Relaxed structures: Li2S

In Li2S, one Li atom in 32 was replaced by Ni or Cd. All runs used one cell of 48 atoms, in which the atoms and the lattice relaxed.

Li2S (Fm-3m), relaxed in SCAN (GPAW):
{"group": "Fm-3m", "cell": {"a": 5.701}, "sites": [["Li", "8c", 0.25, 0.25, 0.25], ["S", "4a", 0, 0, 0]]}

Li2S (Fm-3m), relaxed in PBEsol (SIESTA):
{"group": "Fm-3m", "cell": {"a": 5.704}, "sites": [["Li", "8c", 0.25, 0.25, 0.25], ["S", "4a", 0, 0, 0]]}

Ni substituting for Li in Li2S (Fm-3m), 1 in 32, spin-polarized, relaxed in PBE (VASP):
{"group": "I-43m", "cell": {"a": 11.375}, "sites": [["Li", "6b", 0, 0, 0.5], ["Li", "8c", 0.2499, 0.2499, 0.7501], ["Li", "12d", 0, 0.25, 0.5], ["Li", "12e", 0, 0, 0.2469], ["Li", "24g", 0.0007, 0.2496, 0.2496], ["Ni", "2a", 0, 0, 0], ["S", "8c", 0.1225, 0.1225, 0.8775], ["S", "24g", 0.125, 0.3747, 0.6253]]}

Ni substituting for Li in Li2S (Fm-3m), 1 in 32, spin-polarized, relaxed in PBEsol (SIESTA):
{"group": "I-43m", "cell": {"a": 11.367}, "sites": [["Li", "6b", 0, 0, 0.5], ["Li", "8c", 0.2492, 0.2492, 0.7508], ["Li", "12d", 0, 0.25, 0.5], ["Li", "12e", 0, 0, 0.2468], ["Li", "24g", 0.0006, 0.2494, 0.2494], ["Ni", "2a", 0, 0, 0], ["S", "8c", 0.1212, 0.1212, 0.8788], ["S", "24g", 0.1251, 0.3747, 0.6253]]}

Cd substituting for Li in Li2S (Fm-3m), 1 in 32, spin-polarized, relaxed in PBE (VASP):
{"group": "I-43m", "cell": {"a": 11.517}, "sites": [["Cd", "2a", 0, 0, 0], ["Li", "6b", 0, 0, 0.5], ["Li", "8c", 0.242, 0.242, 0.242], ["Li", "12d", 0, 0.25, 0.5], ["Li", "12e", 0, 0, 0.2523], ["Li", "24g", 0.0037, 0.2529, 0.7471], ["S", "8c", 0.1368, 0.1368, 0.8632], ["S", "24g", 0.123, 0.123, 0.3743]]}

Cd substituting for Li in Li2S (Fm-3m), 1 in 32, spin-polarized, relaxed in SCAN (GPAW):
{"group": "I-43m", "cell": {"a": 11.507}, "sites": [["Cd", "2a", 0, 0, 0], ["Li", "6b", 0, 0, 0.5], ["Li", "8c", 0.2424, 0.2424, 0.2424], ["Li", "12d", 0, 0.25, 0.5], ["Li", "12e", 0, 0, 0.2517], ["Li", "24g", 0.0036, 0.2528, 0.7472], ["S", "8c", 0.1362, 0.1362, 0.8638], ["S", "24g", 0.1231, 0.1231, 0.3742]]}

Cd substituting for Li in Li2S (Fm-3m), 1 in 32, spin-polarized, relaxed in PBEsol (SIESTA):
{"group": "I-43m", "cell": {"a": 11.511}, "sites": [["Cd", "2a", 0, 0, 0], ["Li", "6b", 0, 0, 0.5], ["Li", "8c", 0.2417, 0.2417, 0.2417], ["Li", "12d", 0, 0.25, 0.5], ["Li", "12e", 0, 0, 0.2503], ["Li", "24g", 0.0035, 0.253, 0.747], ["S", "8c", 0.1362, 0.1362, 0.8638], ["S", "24g", 0.123, 0.123, 0.3741]]}
